Relaxed structures from a DFT study of interstitial Mg in GaN (P63mc)

They can include metastable forms, forms that only their symmetry keeps from distorting, and reference structures, such as a clean host or a free molecule. Many lattices were held, and may come from another functional.

A supercell with the defect (36 Ga, 1 Mg and 36 N atoms, charge +2), relaxed in r2SCAN:
73
Lattice="9.567 0 0 4.7835 8.2853 0 0 0 10.3854" pbc="T T T"
Ga 3.191 1.856 0.007
Ga 4.782 4.608 0.014
Ga 11.168 4.608 0.014
Ga 6.369 7.361 0.007
Ga 9.58 7.361 0.007
Ga 12.758 7.363 0.014
Mg 7.972 2.761 1.02
N 6.401 1.853 1.929
N 9.539 1.854 1.929
N 7.97 4.571 1.929
N 3.186 1.842 1.953
N 4.763 4.611 1.964
N 11.177 4.611 1.964
N 12.753 7.342 1.964
N 6.372 7.361 1.953
N 9.567 7.361 1.953
Ga 1.594 0.917 2.599
Ga 4.778 0.917 2.599
Ga 3.187 3.683 2.616
Ga 4.778 6.44 2.616
Ga 7.97 6.445 2.599
Ga 11.161 6.441 2.616
Ga 7.97 0.814 2.7
Ga 6.285 3.733 2.7
Ga 9.655 3.733 2.7
N 1.589 0.928 4.542
N 4.795 0.928 4.542
N 7.975 6.436 4.542
N 7.976 0.917 4.604
N 3.192 3.692 4.562
N 6.376 3.688 4.604
N 9.575 3.688 4.604
N 4.779 6.442 4.562
N 11.171 6.442 4.562
Ga 6.374 1.839 5.222
Ga 9.577 1.84 5.222
Ga 3.192 1.85 5.171
Ga 4.772 4.614 5.231
Ga 7.975 4.613 5.222
Ga 11.179 4.614 5.231
Ga 6.375 7.364 5.17
Ga 9.575 7.364 5.17
Ga 12.759 7.35 5.231
N 3.186 1.85 7.119
N 6.366 7.356 7.119
N 9.574 7.357 7.119
N 6.372 1.837 7.18
N 9.568 1.837 7.179
N 4.782 4.6 7.181
N 7.97 4.604 7.18
N 11.158 4.6 7.181
N 12.753 7.364 7.181
Ga 1.619 0.903 7.723
Ga 4.754 0.903 7.723
Ga 7.97 6.473 7.723
Ga 7.97 0.917 7.794
Ga 3.186 3.677 7.796
Ga 6.375 3.681 7.794
Ga 9.566 3.681 7.794
Ga 4.784 6.444 7.796
Ga 11.156 6.444 7.796
N 1.684 0.873 9.684
N 4.7 0.873 9.684
N 7.975 6.546 9.684
N 7.975 0.966 9.795
N 3.192 3.682 9.755
N 6.418 3.663 9.795
N 9.533 3.663 9.795
N 4.788 6.448 9.755
N 11.162 6.448 9.755
Ga 6.21 1.746 10.245
Ga 9.739 1.746 10.245
Ga 7.975 4.801 10.245

A supercell with the defect (96 Ga, 1 Mg and 96 N atoms, charge +2), relaxed in r2SCAN:
193
Lattice="12.756 0 0 6.378 11.047 0 0 0 15.5782" pbc="T T T"
Ga 3.233 1.847 0
Ga 6.336 1.848 0
Ga 7.967 4.607 0.01
Ga 14.357 4.607 0.01
Ga 9.541 7.4 0.001
Ga 12.783 7.4 0
Ga 7.99 10.086 0
Ga 14.335 10.087 0
Ga 17.54 10.119 0.01
Mg 11.161 2.761 0.995
N 9.593 1.856 1.923
N 12.729 1.856 1.923
N 11.161 4.572 1.923
N 11.161 10.126 1.95
N 3.183 1.843 1.952
N 6.383 1.843 1.952
N 4.783 4.604 1.952
N 7.947 4.617 1.963
N 14.375 4.617 1.963
N 6.375 7.363 1.952
N 9.567 7.359 1.952
N 12.755 7.359 1.952
N 15.946 7.363 1.952
N 7.968 10.129 1.952
N 14.355 10.129 1.952
N 17.539 10.096 1.963
Ga 1.601 0.916 2.601
Ga 4.783 0.915 2.603
Ga 7.965 0.916 2.601
Ga 3.208 3.682 2.609
Ga 6.358 3.683 2.609
Ga 4.783 6.443 2.603
Ga 7.961 6.46 2.609
Ga 11.161 6.452 2.601
Ga 14.36 6.46 2.609
Ga 6.387 9.188 2.609
Ga 9.571 9.208 2.603
Ga 12.752 9.208 2.603
Ga 15.935 9.187 2.609
Ga 11.161 0.811 2.692
Ga 9.472 3.736 2.693
Ga 12.849 3.736 2.693
N 1.588 0.925 4.546
N 7.981 0.925 4.546
N 11.162 6.436 4.546
N 4.785 0.922 4.551
N 11.162 0.915 4.594
N 3.19 3.683 4.557
N 6.379 3.683 4.558
N 9.563 3.686 4.594
N 12.762 3.686 4.594
N 4.784 6.444 4.554
N 7.973 6.445 4.558
N 14.352 6.444 4.557
N 6.379 9.206 4.558
N 9.567 9.206 4.551
N 12.758 9.206 4.551
N 15.946 9.206 4.558
Ga 3.191 1.842 5.199
Ga 6.378 1.842 5.199
Ga 9.559 1.837 5.228
Ga 12.765 1.837 5.228
Ga 4.784 4.605 5.204
Ga 7.954 4.615 5.226
Ga 11.162 4.613 5.228
Ga 14.371 4.614 5.226
Ga 6.377 7.364 5.204
Ga 9.567 7.366 5.199
Ga 12.758 7.366 5.199
Ga 15.948 7.364 5.204
Ga 7.974 10.126 5.199
Ga 11.163 10.127 5.193
Ga 14.352 10.126 5.199
Ga 17.54 10.104 5.226
N 11.161 10.126 7.142
N 3.186 1.841 7.15
N 6.38 1.841 7.15
N 9.567 1.841 7.169
N 12.755 1.841 7.169
N 4.783 4.603 7.154
N 7.971 4.603 7.167
N 11.161 4.601 7.169
N 14.35 4.603 7.167
N 6.377 7.364 7.154
N 9.567 7.361 7.15
N 12.755 7.361 7.15
N 15.945 7.364 7.154
N 7.97 10.128 7.15
N 14.352 10.128 7.15
N 17.539 10.125 7.167
Ga 1.597 0.918 7.799
Ga 4.783 0.918 7.782
Ga 7.969 0.918 7.799
Ga 11.161 0.918 7.808
Ga 3.192 3.682 7.797
Ga 6.374 3.682 7.797
Ga 9.565 3.683 7.809
Ga 12.757 3.683 7.808
Ga 4.783 6.443 7.797
Ga 7.97 6.446 7.797
Ga 11.161 6.447 7.799
Ga 14.352 6.446 7.797
Ga 6.379 9.202 7.797
Ga 9.568 9.206 7.782
Ga 12.754 9.206 7.782
Ga 15.943 9.202 7.797
N 4.784 0.92 9.735
N 9.569 9.207 9.735
N 12.755 9.207 9.735
N 1.594 0.922 9.755
N 7.974 0.922 9.755
N 11.162 0.923 9.766
N 3.19 3.687 9.75
N 6.379 3.687 9.75
N 9.569 3.682 9.766
N 12.755 3.682 9.766
N 4.784 6.445 9.751
N 7.97 6.443 9.75
N 11.162 6.444 9.755
N 14.354 6.443 9.75
N 6.375 9.205 9.75
N 15.949 9.205 9.75
Ga 3.197 1.845 10.369
Ga 6.371 1.845 10.369
Ga 9.566 1.841 10.392
Ga 12.758 1.841 10.392
Ga 4.784 4.606 10.386
Ga 7.971 4.605 10.39
Ga 11.162 4.606 10.392
Ga 14.353 4.605 10.39
Ga 6.377 7.364 10.386
Ga 9.561 7.37 10.369
Ga 12.763 7.37 10.369
Ga 15.948 7.364 10.386
Ga 7.974 10.119 10.369
Ga 11.162 10.127 10.371
Ga 14.35 10.119 10.369
Ga 17.54 10.125 10.39
N 3.2 1.848 12.325
N 6.365 1.848 12.325
N 4.782 4.604 12.346
N 6.376 7.364 12.346
N 9.554 7.372 12.325
N 12.767 7.371 12.325
N 15.945 7.364 12.346
N 7.972 10.111 12.325
N 11.161 10.126 12.332
N 14.35 10.112 12.325
N 9.559 1.837 12.37
N 12.762 1.837 12.37
N 7.976 4.6 12.357
N 11.161 4.611 12.37
N 14.345 4.6 12.357
N 17.539 10.131 12.357
Ga 1.63 0.899 12.915
Ga 7.935 0.899 12.914
Ga 11.161 6.486 12.915
Ga 4.783 0.918 12.964
Ga 11.161 0.918 12.978
Ga 3.191 3.682 12.975
Ga 6.374 3.682 12.975
Ga 9.564 3.683 12.978
Ga 12.757 3.683 12.979
Ga 4.782 6.444 12.977
Ga 7.97 6.447 12.975
Ga 14.351 6.447 12.975
Ga 6.378 9.202 12.975
Ga 9.568 9.207 12.964
Ga 12.753 9.207 12.964
Ga 15.943 9.202 12.975
N 1.703 0.858 14.88
N 4.784 0.915 14.925
N 7.866 0.859 14.88
N 3.182 3.68 14.939
N 6.386 3.681 14.938
N 4.784 6.445 14.937
N 7.979 6.44 14.939
N 14.345 6.44 14.939
N 11.161 6.57 14.881
N 6.377 9.214 14.939
N 9.574 9.21 14.925
N 12.751 9.21 14.925
N 15.947 9.214 14.939
N 11.162 0.968 14.988
N 9.608 3.66 14.988
N 12.716 3.66 14.988
Ga 9.381 1.734 15.437
Ga 12.944 1.734 15.438
Ga 11.162 4.82 15.439
Ga 4.784 4.609 15.575
Ga 6.373 7.362 15.575
Ga 15.95 7.362 15.575
Ga 11.162 10.127 15.573

A supercell with the defect (36 Ga, 1 Mg and 36 N atoms, charge +2), relaxed in HSE06 with r2SCAN's correction to the forces for the k-mesh:
73
Lattice="9.5511 0 0 4.7755 8.2715 0 0 0 10.3603" pbc="T T T"
Ga 3.186 1.852 0.007
Ga 4.774 4.6 0.014
Ga 11.15 4.6 0.014
Ga 6.36 7.349 0.007
Ga 9.564 7.349 0.007
Ga 12.737 7.35 0.014
Mg 7.959 2.757 1.017
N 3.181 1.839 1.95
N 6.39 1.85 1.925
N 9.523 1.85 1.925
N 7.957 4.564 1.925
N 6.362 7.348 1.949
N 9.551 7.348 1.95
N 4.756 4.603 1.961
N 11.158 4.603 1.961
N 12.732 7.33 1.961
Ga 1.593 0.915 2.593
Ga 4.77 0.915 2.593
Ga 3.181 3.677 2.609
Ga 4.771 6.43 2.609
Ga 7.957 6.435 2.593
Ga 11.143 6.43 2.609
Ga 7.957 0.812 2.692
Ga 6.274 3.727 2.692
Ga 9.64 3.727 2.692
N 1.586 0.926 4.532
N 4.787 0.926 4.532
N 7.962 6.426 4.532
N 7.962 0.915 4.593
N 3.187 3.686 4.552
N 6.365 3.682 4.593
N 9.559 3.682 4.592
N 4.772 6.432 4.552
N 11.153 6.432 4.552
Ga 3.186 1.847 5.158
Ga 6.363 1.836 5.208
Ga 9.561 1.836 5.208
Ga 4.763 4.606 5.218
Ga 7.962 4.606 5.208
Ga 11.16 4.606 5.218
Ga 12.737 7.338 5.218
Ga 6.364 7.351 5.158
Ga 9.56 7.351 5.158
N 3.181 1.847 7.103
N 6.355 7.344 7.103
N 9.558 7.345 7.103
N 6.361 1.834 7.163
N 9.552 1.834 7.163
N 4.774 4.592 7.165
N 7.957 4.597 7.163
N 11.14 4.592 7.165
N 12.732 7.351 7.165
Ga 1.617 0.901 7.704
Ga 4.745 0.901 7.704
Ga 7.957 6.464 7.704
Ga 7.957 0.915 7.771
Ga 3.181 3.671 7.777
Ga 6.364 3.675 7.771
Ga 9.55 3.675 7.771
Ga 4.776 6.433 7.777
Ga 11.138 6.433 7.777
N 1.679 0.873 9.663
N 4.694 0.873 9.663
N 3.187 3.676 9.734
N 4.781 6.437 9.734
N 11.143 6.437 9.734
N 7.962 6.533 9.663
N 7.962 0.964 9.772
N 6.407 3.657 9.772
N 9.517 3.657 9.772
Ga 6.202 1.743 10.216
Ga 9.721 1.743 10.215
Ga 7.961 4.791 10.215

A supercell with the defect (36 Ga, 1 Mg and 36 N atoms, charge +2), relaxed in PBEsol with r2SCAN's correction to the forces for the k-mesh:
73
Lattice="9.5416 0 0 4.7708 8.2633 0 0 0 10.3637" pbc="T T T"
Ga 3.183 1.852 0.01
Ga 4.77 4.595 0.014
Ga 11.138 4.595 0.014
Ga 6.352 7.341 0.01
Ga 9.556 7.341 0.01
Ga 12.725 7.343 0.014
Mg 7.951 2.755 1.018
N 6.379 1.845 1.927
N 9.519 1.845 1.926
N 7.948 4.565 1.927
N 3.178 1.837 1.95
N 4.749 4.599 1.959
N 11.148 4.599 1.959
N 6.355 7.341 1.95
N 9.542 7.341 1.95
N 12.719 7.32 1.959
Ga 1.591 0.914 2.596
Ga 4.765 0.914 2.596
Ga 3.178 3.673 2.611
Ga 4.766 6.423 2.611
Ga 7.949 6.429 2.596
Ga 11.132 6.423 2.612
Ga 7.949 0.81 2.695
Ga 6.267 3.724 2.695
Ga 9.631 3.723 2.695
N 1.586 0.925 4.534
N 4.782 0.926 4.534
N 7.955 6.421 4.534
N 7.955 0.915 4.595
N 3.184 3.683 4.552
N 6.359 3.678 4.595
N 9.55 3.678 4.595
N 4.767 6.426 4.552
N 11.142 6.426 4.552
Ga 3.183 1.846 5.16
Ga 6.357 1.835 5.211
Ga 9.552 1.835 5.211
Ga 4.759 4.602 5.221
Ga 7.954 4.602 5.211
Ga 11.15 4.602 5.221
Ga 6.358 7.345 5.16
Ga 9.551 7.344 5.16
Ga 12.725 7.331 5.221
N 3.178 1.846 7.103
N 6.347 7.336 7.103
N 9.549 7.336 7.103
N 6.355 1.832 7.164
N 9.542 1.831 7.164
N 4.768 4.588 7.166
N 7.948 4.592 7.164
N 11.128 4.588 7.166
N 12.719 7.343 7.166
Ga 1.615 0.9 7.705
Ga 4.74 0.9 7.705
Ga 7.949 6.457 7.705
Ga 7.949 0.914 7.777
Ga 3.178 3.667 7.781
Ga 6.357 3.671 7.777
Ga 9.54 3.671 7.777
Ga 4.771 6.426 7.781
Ga 11.126 6.426 7.781
N 1.683 0.869 9.661
N 4.684 0.869 9.661
N 3.184 3.673 9.735
N 4.776 6.431 9.735
N 11.133 6.431 9.735
N 7.954 6.534 9.661
N 7.954 0.962 9.773
N 6.4 3.654 9.773
N 9.509 3.655 9.773
Ga 6.192 1.739 10.22
Ga 9.717 1.739 10.22
Ga 7.954 4.793 10.22
